Relaxed structures: Cs2LiLaI6

In Cs2LiLaI6, every I atom was replaced by Cl or Br. Each began in the structure of Cs2LiLaI6, and the atoms and the lattice relaxed within its symmetry.

Cs2LiLaBr6 (Fm-3m), relaxed in PBE (VASP):
{"group": "Fm-3m", "cell": {"a": 11.437}, "sites": [["Br", "24e", 0, 0, 0.2563], ["Cs", "8c", 0.25, 0.25, 0.25], ["La", "4a", 0, 0, 0], ["Li", "4b", 0, 0, 0.5]]}

Cs2LiLaBr6 (Fm-3m), held on the lattice of Cs2LiLaI6, relaxed in PBE (VASP):
{"group": "Fm-3m", "cell": {"a": 12.323}, "sites": [["Br", "24e", 0, 0, 0.2435], ["Cs", "8c", 0.25, 0.25, 0.25], ["La", "4a", 0, 0, 0], ["Li", "4b", 0, 0, 0.5]]}
